NaLaNi6O8 (R-3)

The starting structure is that of NaTbPd6O8 (Pm-3), with Pd replaced by Ni, and Tb replaced by La.

Method
VASP relaxed the atoms and the lattice in PBE+U, with PBE PAW potentials (O, Na_pv, Ni_pv, La), a 520 eV cutoff, Gaussian smearing of 0.05 eV, U = 6.2 eV on Ni d and 4×4×4 k-points along the computed cell's own vectors. r2SCAN was run once at that geometry, with no U, from the same starting spins. The spins are collinear and spin–orbit coupling is left out, so no moment has an orbital part. An atom's moment is the part within a sphere round it, so the atoms' moments needn't add up to the cell's. In a test, such moments on V to Ni lay typically 0.2 to 0.4 μB from measured ordered moments. In a test, a search of spin orders like the one below ended with antiparallel spins for three in four known antiferromagnets, and with parallel ones for seven in eight ferromagnets.

Computing times, on virtual CPUs of a shared Intel Xeon server
Method | k-points | Work | Runs | Total CPU time
PBE+U (VASP) | 4×4×4 | 1 cell of 16 atoms, relaxed | 11 | 6.4 h
r2SCAN (VASP) | 4×4×4 | 1 cell of 16 atoms, fixed geometry | 1 | 83 min
A total includes any relaxation, mostly from another method's geometry, and further runs for band edges, spin states, other properties or references, whose cells and meshes can differ.

The PBE+U formation energy is against the pure elements, each relaxed by the same method but with no U on Ni. It includes the fitted corrections of Wang et al. (2021) that the Materials Project uses: −0.687 eV for each O and −2.541 eV for each Ni. In a test on known compounds, such values lay typically 0.05 eV per atom from measured enthalpies, and over 0.18 in one case of ten. It doesn't show whether the crystal is stable against other compounds.

Structure
The crystal is trigonal (R-3). Its 16-atom cell in JSON:
{"lattice_angstrom": [[5.7265, -0.0306, -0.0306], [-0.0306, 5.7265, -0.0306], [-0.0306, -0.0306, 5.7265]], "species": ["O", "O", "O", "O", "O", "O", "O", "O", "Na", "Ni", "Ni", "Ni", "Ni", "Ni", "Ni", "La"], "fractional": [[0.2488, 0.2488, 0.2488], [0.7512, 0.7512, 0.7512], [0.7407, 0.7612, 0.2509], [0.7612, 0.2509, 0.7407], [0.2593, 0.2388, 0.7491], [0.2388, 0.7491, 0.2593], [0.2509, 0.7407, 0.7612], [0.7491, 0.2593, 0.2388], [0.5, 0.5, 0.5], [0.2614, 0.9972, 0.5011], [0.7386, 0.0028, 0.4989], [0.5011, 0.2614, 0.9972], [0.4989, 0.7386, 0.0028], [0.9972, 0.5011, 0.2614], [0.0028, 0.4989, 0.7386], [0.0, 0.0, 0.0]]}

Spin moments in μB, in the same order of atoms:
PBE+U: 0.13 −0.13 −0.07 −0.07 0.07 0.07 −0.07 0.07 0.00 1.75 −1.75 1.75 −1.75 1.75 −1.75 0.00
r2SCAN: 0.00 0.00 0.01 0.01 −0.01 −0.01 0.01 −0.01 0.00 0.09 −0.08 0.09 −0.08 0.09 −0.08 0.00

Results
Net spin moment of the 16-atom cell: PBE+U gives 0.00 μB, r2SCAN gives 0.01 μB
Formation energy: PBE+U gives −1.370 eV/atom
Volume: PBE+U gives 11.74 Å³ per atom

In PBE+U the state given has antiparallel spins that cancel, and a gap at the computed k-points. Its spins started with sizes of 3 μB on Ni. The crystal was first relaxed from a start with parallel spins, and two other patterns of signs were then tried at that geometry. The lower lay 164 meV per atom of Ni below the first state, so it was relaxed in its turn and is the one given. The first had parallel spins, with a net moment of 10.84 μB for this cell. An order that wasn't tried may lie lower. The relaxation kept the symmetry of the atoms and their starting spins. Any distortions of under 0.02 Å were then averaged out. The crystal started in the space group Pm-3 and ended in R-3. That change may belong to this one state at 0 K, and need not be seen in a sample. r2SCAN reached another spin state than PBE+U did.